Relaxed structures from a DFT study of Ba on C's site in C (Fd-3m)

They can include metastable forms and reference structures, such as a clean host or a free molecule. Learned potentials proposed many of the starting structures, and made any amorphous part.

A periodic cell (BaC127, charge -2), relaxed in r2SCAN:
128
Lattice="7.1195 -7.1195 0 7.1195 0 7.1195 0 -7.1195 7.1195" pbc="T T T"
C 4.857 -3.967 1.328
C 3.152 -2.26 1.327
C 1.653 -0.746 1.633
C 6.361 -5.459 1.658
C 3.985 -4.888 2.23
C 2.23 -3.132 2.228
C 7.619 -8.506 2.274
C 5.729 -6.624 2.281
C 6.687 -7.553 3.115
C 8.448 -5.792 3.111
C 3.112 -4.008 3.109
C 1.33 -2.259 3.147
C 4.899 -2.221 3.108
C 3.152 -0.439 3.148
C 4.857 -5.79 3.151
C 6.68 -3.966 3.152
C 7.565 -10.235 4.002
C 5.788 -8.45 4.001
C 9.35 -8.46 4.019
C 4.003 -6.671 4.002
C 7.564 -6.673 4.005
C 2.23 -4.89 3.985
C 5.776 -4.887 4.021
C 4.004 -3.115 4.002
C 6.678 -9.346 4.89
C 4.895 -7.564 4.891
C 8.457 -7.565 4.897
C 3.151 -5.791 4.858
C 6.674 -5.782 4.897
C 10.237 -5.786 4.891
C 1.33 -3.971 4.859
C 4.899 -4.009 4.897
C 8.454 -4.004 4.892
C 6.68 -2.264 4.853
C 3.112 -2.222 4.896
C 4.858 -0.44 4.854
C 7.618 -11.963 5.731
C 2.279 -6.629 5.732
C 5.789 -10.236 5.787
C 9.35 -10.218 5.777
C 4.005 -8.452 5.786
C 7.564 -8.453 5.784
C 11.104 -8.462 5.775
C 5.785 -6.675 5.783
C 9.343 -6.675 5.783
C 4.021 -4.889 5.776
C 7.564 -4.896 5.783
C 5.776 -3.133 5.774
C 6.362 -0.77 6.348
C 1.652 -5.484 6.372
C 6.686 -11.123 6.684
C 4.896 -9.347 6.674
C 8.457 -9.34 6.672
C 3.12 -7.559 6.679
C 6.676 -7.565 6.672
C 10.231 -7.566 6.671
C 4.901 -5.784 6.672
C 8.456 -5.784 6.672
C 12.017 -5.797 6.684
C 3.152 -3.97 6.678
C 6.675 -4.009 6.67
C 10.238 -4.004 6.674
C 4.858 -2.263 6.677
C 8.448 -2.224 6.679
C 9.397 -11.964 7.517
C 12.848 -8.512 7.513
Ba 7.525 -13.795 7.562
C 5.729 -11.957 7.612
C 4.003 -10.235 7.567
C 7.564 -10.232 7.564
C 11.123 -10.234 7.557
C 2.278 -8.505 7.608
C 5.785 -8.454 7.562
C 9.343 -8.453 7.562
C 4.008 -6.675 7.562
C 7.564 -6.675 7.562
C 11.122 -6.675 7.562
C 5.786 -4.896 7.562
C 9.343 -4.896 7.562
C 7.564 -3.118 7.56
C 8.448 -11.126 8.445
C 10.237 -9.345 8.45
C 12.017 -7.553 8.44
C 3.12 -5.791 8.445
C 6.686 -2.227 8.441
C 6.675 -9.34 8.454
C 4.901 -7.566 8.453
C 8.456 -7.565 8.452
C 6.676 -5.785 8.453
C 10.231 -5.783 8.454
C 4.896 -4.004 8.45
C 8.457 -4.01 8.453
C 11.124 -12.017 9.339
C 9.341 -10.235 9.339
C 12.908 -10.233 9.337
C 4.021 -8.461 9.348
C 7.564 -8.454 9.341
C 11.126 -8.451 9.338
C 5.786 -6.675 9.342
C 9.343 -6.675 9.341
C 7.564 -4.896 9.341
C 9.399 -13.84 9.393
C 7.521 -11.959 9.398
C 5.776 -10.216 9.35
C 10.233 -11.126 10.23
C 8.454 -9.346 10.233
C 12.019 -9.341 10.228
C 6.675 -7.568 10.228
C 10.238 -7.563 10.233
C 4.895 -5.786 10.233
C 8.457 -5.785 10.227
C 6.677 -4.004 10.234
C 11.123 -13.797 11.123
C 9.341 -12.017 11.121
C 12.908 -12.019 11.124
C 7.556 -10.235 11.122
C 11.124 -10.234 11.122
C 5.776 -8.463 11.103
C 9.341 -8.452 11.123
C 7.564 -6.677 11.119
C 12.019 -11.128 12.015
C 10.234 -9.343 12.014
C 8.448 -7.558 12.013
C 6.687 -5.797 12.01
C 12.848 -13.845 12.844
C 7.521 -8.51 12.847
C 11.126 -12.018 12.905
C 9.341 -10.234 12.905

A periodic cell (BaC127), relaxed in r2SCAN:
128
Lattice="7.1195 -7.1195 0 7.1195 0 7.1195 0 -7.1195 7.1195" pbc="T T T"
C 3.15 -2.259 1.315
C 4.824 -3.933 1.35
C 1.592 -0.7 1.465
C 6.285 -5.388 1.727
C 7.609 -8.496 2.233
C 3.961 -4.872 2.245
C 2.228 -3.124 2.221
C 5.678 -6.604 2.329
C 6.679 -7.541 3.114
C 8.433 -5.789 3.112
C 3.098 -3.999 3.119
C 1.339 -2.246 3.132
C 4.89 -2.207 3.119
C 3.139 -0.447 3.133
C 4.823 -5.767 3.185
C 6.654 -3.935 3.183
C 7.569 -10.237 4
C 5.791 -8.456 3.994
C 9.346 -8.456 4.01
C 3.994 -6.676 4.011
C 7.56 -6.67 4.009
C 2.228 -4.896 3.994
C 5.76 -4.873 4.045
C 3.998 -3.108 4.009
C 6.683 -9.348 4.888
C 4.903 -7.568 4.886
C 8.456 -7.565 4.895
C 3.149 -5.803 4.859
C 6.671 -5.78 4.901
C 10.239 -5.791 4.889
C 1.339 -3.986 4.872
C 4.89 -3.999 4.911
C 8.458 -4.013 4.885
C 6.691 -2.258 4.859
C 3.113 -2.221 4.897
C 4.876 -0.445 4.871
C 7.609 -12.005 5.742
C 2.293 -6.687 5.713
C 5.791 -10.242 5.781
C 9.346 -10.227 5.781
C 4.024 -8.467 5.77
C 7.566 -8.456 5.781
C 11.117 -8.456 5.781
C 5.788 -6.678 5.782
C 9.345 -6.676 5.782
C 4.013 -4.896 5.78
C 7.567 -4.899 5.782
C 5.784 -3.123 5.779
C 1.591 -5.651 6.419
C 6.546 -0.704 6.413
C 6.679 -11.123 6.695
C 4.903 -9.351 6.669
C 8.456 -9.343 6.672
C 3.146 -7.583 6.654
C 6.679 -7.567 6.67
C 10.234 -7.565 6.672
C 4.903 -5.788 6.668
C 8.457 -5.788 6.67
C 12.015 -5.788 6.697
C 3.139 -3.984 6.671
C 6.679 -4.011 6.668
C 10.241 -4.013 6.669
C 8.474 -2.254 6.654
C 4.875 -2.246 6.673
C 9.387 -12.004 7.515
C 2.293 -8.524 7.549
C 12.894 -8.498 7.52
C 5.68 -11.909 7.631
C 3.994 -10.226 7.562
C 7.56 -10.229 7.567
C 11.127 -10.236 7.556
C 5.788 -8.456 7.558
C 9.344 -8.455 7.561
C 4.017 -6.686 7.551
C 7.567 -6.677 7.559
C 11.117 -6.67 7.567
C 5.79 -4.9 7.558
C 9.344 -4.899 7.559
C 7.576 -3.127 7.551
Ba 7.379 -13.617 7.744
C 8.434 -11.124 8.448
C 10.239 -9.348 8.445
C 4.903 -7.569 8.448
C 8.457 -7.567 8.449
C 12.014 -7.54 8.449
C 3.126 -5.804 8.432
C 6.679 -5.788 8.449
C 4.901 -4.01 8.445
C 8.46 -4.012 8.449
C 6.695 -2.235 8.434
C 6.671 -9.336 8.457
C 10.226 -5.78 8.457
C 11.128 -12.024 9.332
C 9.345 -10.243 9.334
C 12.913 -10.239 9.333
C 4.013 -8.458 9.341
C 7.567 -8.456 9.338
C 11.132 -8.456 9.335
C 5.789 -6.679 9.337
C 9.344 -6.678 9.338
C 7.568 -4.9 9.337
C 9.388 -13.841 9.352
C 7.497 -11.911 9.444
C 5.76 -10.192 9.364
C 10.238 -11.135 10.221
C 8.458 -9.352 10.224
C 12.026 -9.348 10.221
C 6.679 -7.569 10.225
C 10.241 -7.568 10.224
C 4.901 -5.792 10.227
C 8.46 -5.788 10.225
C 6.683 -4.01 10.227
C 11.127 -13.799 11.12
C 9.344 -12.022 11.113
C 12.913 -12.023 11.118
C 7.561 -10.226 11.131
C 11.133 -10.244 11.112
C 5.784 -8.458 11.113
C 9.356 -8.467 11.101
C 7.576 -6.686 11.11
C 12.026 -11.135 12.009
C 10.246 -9.357 12
C 8.474 -7.583 11.983
C 6.695 -5.803 12.002
C 7.579 -8.523 12.833
C 12.894 -13.837 12.858
C 11.132 -12.022 12.901
C 9.355 -10.256 12.889

A periodic cell (BaC127, charge +2, atomic moments summing to 1.4 μB), relaxed in r2SCAN:
128
Lattice="7.1195 -7.1195 0 7.1195 0 7.1195 0 -7.1195 7.1195" pbc="T T T"
C 3.144 -2.257 1.333
C 4.851 -3.955 1.35
C 1.623 -0.715 1.596
C 6.427 -5.43 1.685
C 3.982 -4.882 2.235
C 2.226 -3.13 2.226
C 7.587 -8.502 2.268
C 5.735 -6.623 2.303
C 6.686 -7.549 3.132
C 8.452 -5.778 3.135
C 3.108 -4.004 3.114
C 1.337 -2.26 3.147
C 4.89 -2.219 3.108
C 3.145 -0.448 3.145
C 4.852 -5.766 3.162
C 6.669 -3.947 3.171
C 7.56 -10.234 4.002
C 5.785 -8.453 4.006
C 9.345 -8.459 4.017
C 4.001 -6.676 4.006
C 7.568 -6.669 4.02
C 2.225 -4.892 3.989
C 5.774 -4.88 4.032
C 4 -3.115 4.003
C 6.67 -2.279 4.838
C 4.853 -0.465 4.844
C 6.679 -9.342 4.894
C 4.898 -7.562 4.895
C 8.458 -7.564 4.902
C 3.143 -5.786 4.861
C 6.674 -5.781 4.904
C 10.241 -5.788 4.897
C 1.336 -3.971 4.858
C 4.889 -4.01 4.899
C 8.459 -4.009 4.894
C 3.109 -2.227 4.892
C 7.586 -11.969 5.735
C 2.265 -6.671 5.742
C 5.785 -10.23 5.784
C 9.344 -10.221 5.779
C 4.009 -8.456 5.781
C 7.564 -8.451 5.786
C 11.103 -8.466 5.772
C 5.786 -6.675 5.786
C 9.346 -6.674 5.786
C 4.012 -4.894 5.782
C 7.568 -4.898 5.786
C 5.776 -3.143 5.769
C 6.438 -0.792 6.324
C 1.622 -5.52 6.404
C 6.685 -11.105 6.688
C 4.897 -9.342 6.675
C 8.459 -9.335 6.673
C 3.127 -7.562 6.676
C 6.677 -7.563 6.674
C 10.232 -7.567 6.67
C 4.901 -5.785 6.672
C 8.458 -5.787 6.674
C 12.016 -5.799 6.688
C 3.145 -3.973 6.672
C 6.675 -4.016 6.668
C 10.242 -4.011 6.676
C 4.854 -2.272 6.654
C 8.455 -2.25 6.663
C 12.858 -8.533 7.511
Ba 7.344 -13.786 7.572
C 9.387 -11.975 7.554
C 5.733 -11.933 7.614
C 4.001 -10.23 7.562
C 7.568 -10.217 7.568
C 11.123 -10.237 7.563
C 2.267 -8.496 7.567
C 5.786 -8.451 7.561
C 9.346 -8.451 7.563
C 4.014 -6.676 7.562
C 7.566 -6.675 7.562
C 11.118 -6.675 7.562
C 5.787 -4.899 7.562
C 9.346 -4.899 7.561
C 7.569 -3.132 7.556
C 10.242 -9.339 8.449
C 12.016 -7.549 8.437
C 3.128 -5.79 8.447
C 6.678 -5.787 8.45
C 4.899 -4.009 8.449
C 6.686 -2.245 8.437
C 8.452 -11.101 8.46
C 6.674 -9.333 8.456
C 4.901 -7.565 8.452
C 8.458 -7.563 8.45
C 10.233 -5.782 8.455
C 8.459 -4.014 8.451
C 11.128 -12.013 9.343
C 9.355 -10.225 9.344
C 12.905 -10.239 9.34
C 4.013 -8.456 9.343
C 7.569 -8.452 9.338
C 11.135 -8.453 9.339
C 5.787 -6.675 9.338
C 9.346 -6.676 9.338
C 7.565 -4.899 9.337
C 9.388 -13.802 9.381
C 7.558 -11.919 9.437
C 5.774 -10.205 9.356
C 10.241 -11.123 10.233
C 8.459 -9.343 10.229
C 12.024 -9.343 10.229
C 6.675 -7.569 10.22
C 10.242 -7.562 10.226
C 4.899 -5.787 10.228
C 8.459 -5.786 10.222
C 6.68 -4.008 10.229
C 11.122 -13.792 11.118
C 9.354 -12.012 11.131
C 12.905 -12.016 11.117
C 7.57 -10.233 11.124
C 11.131 -10.234 11.122
C 5.776 -8.468 11.094
C 9.355 -8.458 11.111
C 7.569 -6.681 11.104
C 12.024 -11.127 12.014
C 10.241 -9.347 12.011
C 8.454 -7.574 11.987
C 6.686 -5.8 11.992
C 12.857 -13.844 12.822
C 7.562 -8.545 12.812
C 11.134 -12.016 12.903
C 9.355 -10.247 12.898

A periodic cell (BaC127, charge +4), relaxed in r2SCAN:
128
Lattice="7.1195 -7.1195 0 7.1195 0 7.1195 0 -7.1195 7.1195" pbc="T T T"
C 4.853 -3.953 1.365
C 3.162 -2.263 1.36
C 1.654 -0.729 1.618
C 6.366 -5.422 1.686
C 3.982 -4.878 2.24
C 2.236 -3.131 2.235
C 7.587 -8.489 2.264
C 5.735 -6.635 2.292
C 6.689 -7.545 3.137
C 8.449 -5.783 3.139
C 3.115 -4.001 3.119
C 4.9 -2.217 3.115
C 4.855 -5.751 3.165
C 6.663 -3.948 3.17
C 1.366 -2.259 3.156
C 3.159 -0.463 3.159
C 7.554 -10.231 4.009
C 5.786 -8.451 4.01
C 9.355 -8.456 4.029
C 4.004 -6.681 4.014
C 7.569 -6.668 4.026
C 2.234 -4.885 3.99
C 5.78 -4.878 4.037
C 4.008 -3.111 4.009
C 6.662 -2.272 4.847
C 6.681 -9.337 4.901
C 4.903 -7.558 4.902
C 8.461 -7.561 4.909
C 3.158 -5.757 4.861
C 6.679 -5.778 4.91
C 10.239 -5.782 4.901
C 1.364 -3.964 4.863
C 4.9 -4.004 4.903
C 8.459 -4.004 4.901
C 3.116 -2.222 4.898
C 4.855 -0.47 4.852
C 7.582 -11.977 5.754
C 5.786 -10.227 5.787
C 9.355 -10.211 5.783
C 4.013 -8.453 5.785
C 11.102 -8.462 5.778
C 7.568 -8.447 5.791
C 2.268 -6.666 5.754
C 5.793 -6.672 5.791
C 9.347 -6.669 5.791
C 4.029 -4.885 5.785
C 7.571 -4.894 5.791
C 5.781 -3.139 5.777
C 6.375 -0.789 6.327
C 1.641 -5.505 6.401
C 6.687 -11.099 6.694
C 4.903 -9.336 6.68
C 8.461 -9.33 6.678
C 3.142 -7.554 6.687
C 6.682 -7.558 6.68
C 10.23 -7.562 6.676
C 4.911 -5.78 6.678
C 8.46 -5.783 6.68
C 12.005 -5.792 6.689
C 3.158 -3.961 6.659
C 6.68 -4.013 6.676
C 10.239 -4.004 6.68
C 4.854 -2.268 6.65
C 8.452 -2.243 6.68
C 12.855 -8.516 7.532
Ba 7.435 -13.799 7.578
C 9.392 -11.973 7.56
C 5.732 -11.941 7.6
C 4.005 -10.225 7.557
C 7.569 -10.211 7.57
C 11.124 -10.235 7.579
C 2.277 -8.493 7.576
C 5.793 -8.447 7.566
C 9.347 -8.447 7.569
C 4.028 -6.672 7.568
C 7.57 -6.671 7.568
C 11.113 -6.67 7.568
C 5.793 -4.894 7.569
C 9.347 -4.895 7.566
C 7.571 -3.129 7.565
C 12.005 -7.548 8.445
C 3.144 -5.79 8.449
C 6.689 -2.242 8.442
C 8.448 -11.097 8.455
C 6.679 -9.328 8.46
C 10.239 -9.337 8.457
C 4.911 -7.562 8.459
C 8.459 -7.559 8.456
C 6.682 -5.783 8.456
C 10.23 -5.778 8.46
C 4.904 -4.005 8.456
C 8.462 -4.011 8.459
C 12.907 -10.233 9.349
C 11.13 -8.451 9.35
C 7.571 -8.447 9.344
C 5.793 -6.67 9.345
C 9.346 -6.672 9.344
C 7.568 -4.894 9.344
C 9.394 -13.799 9.385
C 11.133 -12.007 9.351
C 7.55 -11.938 9.417
C 5.78 -10.201 9.36
C 9.353 -10.225 9.352
C 4.03 -8.456 9.354
C 10.241 -11.12 10.237
C 8.459 -9.337 10.235
C 12.023 -9.338 10.235
C 6.68 -7.563 10.226
C 10.238 -7.557 10.235
C 4.904 -5.783 10.234
C 8.461 -5.78 10.228
C 6.683 -4.004 10.235
C 11.125 -13.779 11.124
C 9.353 -12.006 11.132
C 12.906 -12.008 11.124
C 7.578 -10.23 11.129
C 11.131 -10.23 11.127
C 5.781 -8.462 11.1
C 9.354 -8.454 11.122
C 7.57 -6.673 11.111
C 12.023 -11.122 12.019
C 10.241 -9.341 12.017
C 8.451 -7.559 11.997
C 6.688 -5.796 11.997
C 12.859 -13.823 12.845
C 7.554 -8.519 12.838
C 11.129 -12.008 12.905
C 9.354 -10.236 12.903

A periodic cell (BaC127, charge +4, atomic moments summing to 1.3 μB), relaxed in r2SCAN:
128
Lattice="7.1195 -7.1195 0 7.1195 0 7.1195 0 -7.1195 7.1195" pbc="T T T"
C 3.159 -2.268 1.346
C 4.849 -3.957 1.352
C 1.657 -0.754 1.637
C 6.354 -5.45 1.663
C 3.982 -4.884 2.232
C 2.234 -3.136 2.227
C 7.58 -8.499 2.265
C 5.734 -6.652 2.279
C 6.684 -7.553 3.132
C 8.446 -5.791 3.131
C 3.112 -4.005 3.112
C 4.895 -2.222 3.11
C 4.85 -5.764 3.159
C 6.653 -3.961 3.156
C 1.357 -2.265 3.152
C 3.159 -0.459 3.156
C 7.551 -10.235 4.003
C 5.783 -8.458 4.004
C 9.353 -8.46 4.023
C 4.006 -6.685 4.003
C 7.566 -6.674 4.019
C 2.234 -4.89 3.982
C 5.776 -4.886 4.027
C 4.005 -3.116 4.003
C 3.158 -5.772 4.85
C 6.653 -2.269 4.848
C 4.85 -0.466 4.846
C 6.677 -9.341 4.895
C 4.9 -7.563 4.895
C 8.457 -7.566 4.903
C 6.675 -5.784 4.902
C 10.233 -5.787 4.896
C 1.356 -3.966 4.854
C 4.895 -4.008 4.896
C 8.452 -4.008 4.894
C 3.112 -2.225 4.893
C 7.578 -11.971 5.741
C 2.28 -6.66 5.734
C 5.782 -10.232 5.779
C 9.353 -10.214 5.778
C 4.011 -8.458 5.778
C 7.564 -8.451 5.786
C 11.102 -8.465 5.772
C 5.789 -6.676 5.785
C 9.342 -6.674 5.786
C 4.026 -4.89 5.777
C 7.566 -4.898 5.785
C 5.776 -3.14 5.774
C 6.354 -0.78 6.341
C 1.655 -5.478 6.369
C 6.683 -11.103 6.685
C 4.9 -9.341 6.674
C 8.457 -9.334 6.671
C 3.139 -7.558 6.68
C 6.677 -7.563 6.674
C 10.225 -7.567 6.67
C 4.906 -5.784 6.672
C 8.454 -5.786 6.673
C 11.996 -5.795 6.684
C 3.158 -3.963 6.66
C 6.675 -4.015 6.671
C 10.233 -4.008 6.675
C 4.848 -2.273 6.652
C 8.447 -2.245 6.678
C 9.4 -11.963 7.548
C 12.851 -8.514 7.539
Ba 7.53 -13.792 7.56
C 5.732 -11.955 7.584
C 4.006 -10.234 7.552
C 7.566 -10.216 7.564
C 11.125 -10.236 7.572
C 2.282 -8.507 7.577
C 5.789 -8.451 7.561
C 9.342 -8.451 7.564
C 4.024 -6.675 7.562
C 7.566 -6.674 7.562
C 11.108 -6.675 7.562
C 5.789 -4.898 7.563
C 9.342 -4.899 7.561
C 7.567 -3.132 7.561
C 8.446 -11.104 8.446
C 10.233 -9.342 8.45
C 11.996 -7.555 8.441
C 3.139 -5.792 8.445
C 6.683 -2.246 8.44
C 6.674 -9.334 8.454
C 4.907 -7.566 8.453
C 8.453 -7.563 8.45
C 6.677 -5.787 8.45
C 10.226 -5.782 8.455
C 4.9 -4.008 8.451
C 8.458 -4.016 8.453
C 11.13 -12.011 9.346
C 9.348 -10.229 9.345
C 12.902 -10.237 9.345
C 4.027 -8.46 9.347
C 7.566 -8.451 9.339
C 11.122 -8.457 9.345
C 5.789 -6.674 9.339
C 9.342 -6.676 9.338
C 7.564 -4.898 9.339
C 9.4 -13.81 9.392
C 7.545 -11.959 9.396
C 5.776 -10.209 9.35
C 10.234 -11.125 10.231
C 8.452 -9.342 10.23
C 12.016 -9.344 10.231
C 6.674 -7.566 10.222
C 10.233 -7.562 10.229
C 4.9 -5.786 10.23
C 8.457 -5.784 10.222
C 6.677 -4.008 10.229
C 11.125 -13.784 11.122
C 9.348 -12.012 11.126
C 12.902 -12.011 11.12
C 7.572 -10.235 11.122
C 11.123 -10.234 11.122
C 5.776 -8.463 11.097
C 9.348 -8.457 11.117
C 7.566 -6.676 11.105
C 12.015 -11.125 12.012
C 10.233 -9.343 12.013
C 8.445 -7.559 11.993
C 6.684 -5.797 11.992
C 12.853 -13.816 12.845
C 7.545 -8.51 12.848
C 11.122 -12.012 12.899
C 9.348 -10.24 12.898

A periodic cell (BaC127, charge -1, atomic moments summing to 0.7 μB), relaxed in r2SCAN:
128
Lattice="7.1195 -7.1195 0 7.1195 0 7.1195 0 -7.1195 7.1195" pbc="T T T"
C 4.839 -3.948 1.338
C 3.154 -2.263 1.319
C 1.637 -0.738 1.564
C 6.308 -5.412 1.702
C 3.972 -4.879 2.239
C 2.231 -3.13 2.225
C 7.616 -8.504 2.256
C 5.701 -6.609 2.305
C 6.683 -7.547 3.114
C 8.439 -5.792 3.111
C 3.106 -4.004 3.114
C 1.335 -2.255 3.141
C 4.896 -2.214 3.114
C 3.148 -0.443 3.142
C 4.839 -5.779 3.17
C 6.667 -3.949 3.168
C 7.568 -10.236 4.001
C 5.791 -8.453 3.996
C 9.349 -8.459 4.015
C 3.999 -6.674 4.006
C 7.562 -6.672 4.008
C 2.23 -4.893 3.988
C 5.767 -4.879 4.034
C 4.001 -3.111 4.007
C 6.68 -9.347 4.889
C 4.9 -7.567 4.888
C 8.457 -7.565 4.896
C 3.153 -5.8 4.856
C 6.672 -5.781 4.899
C 10.238 -5.789 4.889
C 1.334 -3.977 4.863
C 4.896 -4.004 4.904
C 8.456 -4.009 4.888
C 6.689 -2.263 4.855
C 3.113 -2.221 4.897
C 4.866 -0.441 4.862
C 7.616 -11.982 5.734
C 2.287 -6.655 5.722
C 5.79 -10.24 5.784
C 9.349 -10.222 5.779
C 4.014 -8.46 5.777
C 7.565 -8.455 5.782
C 11.111 -8.459 5.778
C 5.787 -6.677 5.782
C 9.344 -6.675 5.782
C 4.019 -4.892 5.777
C 7.566 -4.897 5.782
C 5.781 -3.129 5.777
C 1.634 -5.552 6.384
C 6.442 -0.744 6.375
C 6.683 -11.122 6.69
C 4.9 -9.349 6.67
C 8.457 -9.341 6.672
C 3.134 -7.57 6.668
C 6.677 -7.566 6.671
C 10.231 -7.566 6.671
C 4.903 -5.786 6.669
C 8.457 -5.786 6.671
C 12.014 -5.792 6.691
C 3.148 -3.976 6.676
C 6.677 -4.011 6.668
C 10.239 -4.009 6.67
C 4.866 -2.256 6.677
C 8.46 -2.24 6.668
C 9.395 -11.981 7.512
C 12.869 -8.505 7.514
C 5.701 -11.931 7.625
C 3.999 -10.231 7.564
C 7.561 -10.229 7.565
C 11.125 -10.235 7.556
C 2.288 -8.517 7.58
C 5.787 -8.455 7.56
C 9.344 -8.454 7.562
C 4.015 -6.681 7.556
C 7.566 -6.677 7.56
C 11.117 -6.672 7.565
C 5.788 -4.899 7.56
C 9.344 -4.898 7.56
C 7.57 -3.124 7.556
Ba 7.434 -13.691 7.668
C 8.439 -11.125 8.445
C 10.238 -9.347 8.448
C 12.014 -7.546 8.445
C 3.125 -5.799 8.438
C 6.678 -5.787 8.45
C 4.899 -4.007 8.447
C 6.691 -2.232 8.436
C 6.672 -9.338 8.456
C 4.903 -7.568 8.451
C 8.457 -7.566 8.451
C 10.227 -5.781 8.456
C 8.459 -4.011 8.451
C 11.126 -12.021 9.335
C 9.342 -10.24 9.336
C 12.911 -10.236 9.335
C 4.02 -8.461 9.345
C 7.566 -8.455 9.34
C 11.128 -8.453 9.336
C 5.789 -6.677 9.338
C 9.344 -6.677 9.339
C 7.567 -4.899 9.338
C 9.396 -13.845 9.375
C 7.503 -11.935 9.42
C 5.767 -10.203 9.358
C 10.236 -11.131 10.225
C 8.456 -9.349 10.228
C 12.022 -9.345 10.224
C 6.677 -7.568 10.226
C 10.239 -7.567 10.229
C 4.899 -5.789 10.23
C 8.459 -5.786 10.226
C 6.681 -4.007 10.23
C 11.125 -13.8 11.121
C 9.342 -12.02 11.116
C 12.911 -12.021 11.121
C 7.559 -10.231 11.126
C 11.128 -10.24 11.117
C 5.781 -8.46 11.108
C 9.347 -8.46 11.113
C 7.57 -6.681 11.113
C 12.022 -11.132 12.012
C 10.24 -9.35 12.007
C 8.459 -7.569 11.998
C 6.691 -5.801 12.005
C 7.547 -8.515 12.841
C 12.869 -13.843 12.851
C 11.128 -12.02 12.903
C 9.348 -10.244 12.896

A periodic cell (BaC127, charge +1, atomic moments summing to 0.7 μB), relaxed in r2SCAN:
128
Lattice="7.1195 -7.1195 0 7.1195 0 7.1195 0 -7.1195 7.1195" pbc="T T T"
C 4.83 -3.933 1.345
C 3.154 -2.266 1.318
C 1.603 -0.728 1.484
C 6.325 -5.369 1.699
C 7.606 -8.511 2.242
C 3.967 -4.872 2.239
C 2.229 -3.13 2.222
C 5.699 -6.603 2.313
C 6.685 -7.542 3.114
C 8.437 -5.789 3.111
C 3.102 -3.999 3.118
C 1.34 -2.254 3.137
C 4.89 -2.209 3.116
C 3.137 -0.45 3.132
C 4.835 -5.757 3.174
C 6.663 -3.936 3.176
C 7.564 -10.237 4.001
C 5.79 -8.453 3.992
C 9.345 -8.457 4.011
C 3.994 -6.674 4.013
C 7.563 -6.67 4.008
C 2.223 -4.894 3.994
C 5.767 -4.872 4.039
C 3.999 -3.11 4.008
C 6.681 -9.341 4.888
C 4.903 -7.565 4.887
C 8.457 -7.563 4.894
C 3.139 -5.79 4.869
C 6.673 -5.78 4.899
C 10.24 -5.792 4.889
C 1.338 -3.976 4.869
C 4.89 -4.002 4.907
C 8.46 -4.016 4.884
C 6.687 -2.269 4.851
C 3.112 -2.221 4.894
C 4.873 -0.454 4.869
C 7.586 -11.983 5.749
C 2.267 -6.686 5.744
C 5.789 -10.232 5.779
C 9.346 -10.219 5.782
C 4.018 -8.462 5.77
C 7.565 -8.45 5.782
C 11.113 -8.46 5.78
C 5.788 -6.676 5.781
C 9.345 -6.675 5.781
C 4.013 -4.893 5.785
C 7.568 -4.901 5.78
C 5.781 -3.132 5.777
C 1.602 -5.567 6.418
C 6.514 -0.755 6.391
C 6.676 -11.105 6.691
C 4.901 -9.344 6.668
C 8.456 -9.335 6.673
C 3.14 -7.58 6.666
C 6.677 -7.563 6.67
C 10.233 -7.564 6.671
C 4.902 -5.789 6.67
C 8.458 -5.788 6.67
C 12.017 -5.79 6.695
C 3.142 -3.976 6.675
C 6.678 -4.017 6.667
C 10.244 -4.016 6.668
C 4.866 -2.259 6.67
C 8.473 -2.267 6.655
C 9.384 -11.983 7.543
C 12.878 -8.522 7.518
C 5.693 -11.905 7.618
C 3.998 -10.228 7.559
C 7.561 -10.217 7.567
C 11.124 -10.237 7.562
C 2.296 -8.536 7.552
C 5.787 -8.451 7.559
C 9.346 -8.45 7.562
C 4.015 -6.683 7.555
C 7.567 -6.676 7.56
C 11.117 -6.67 7.564
C 5.789 -4.902 7.559
C 9.346 -4.901 7.559
C 7.574 -3.136 7.551
Ba 7.353 -13.712 7.72
C 10.241 -9.341 8.448
C 4.902 -7.567 8.45
C 12.014 -7.541 8.442
C 3.127 -5.8 8.438
C 6.678 -5.79 8.449
C 4.901 -4.012 8.448
C 8.46 -4.017 8.449
C 6.692 -2.25 8.434
C 8.441 -11.104 8.454
C 6.672 -9.33 8.457
C 8.457 -7.563 8.451
C 10.229 -5.78 8.456
C 9.384 -13.836 9.35
C 11.128 -12.021 9.337
C 9.349 -10.23 9.339
C 12.911 -10.243 9.336
C 4.014 -8.46 9.341
C 7.568 -8.451 9.34
C 11.135 -8.451 9.336
C 5.789 -6.678 9.339
C 9.345 -6.676 9.339
C 7.567 -4.903 9.338
C 7.519 -11.909 9.433
C 5.764 -10.192 9.361
C 10.239 -11.131 10.223
C 8.46 -9.344 10.228
C 12.026 -9.346 10.222
C 6.678 -7.568 10.226
C 10.242 -7.564 10.226
C 4.901 -5.79 10.229
C 8.458 -5.789 10.227
C 6.681 -4.013 10.229
C 11.126 -13.798 11.119
C 9.348 -12.022 11.113
C 12.911 -12.023 11.121
C 7.566 -10.229 11.126
C 11.133 -10.241 11.114
C 5.783 -8.462 11.11
C 9.356 -8.461 11.108
C 7.572 -6.684 11.112
C 12.025 -11.132 12.01
C 10.245 -9.354 12.003
C 8.462 -7.581 11.99
C 6.692 -5.802 12.005
C 7.577 -8.541 12.827
C 12.89 -13.84 12.857
C 11.134 -12.023 12.9
C 9.358 -10.26 12.888
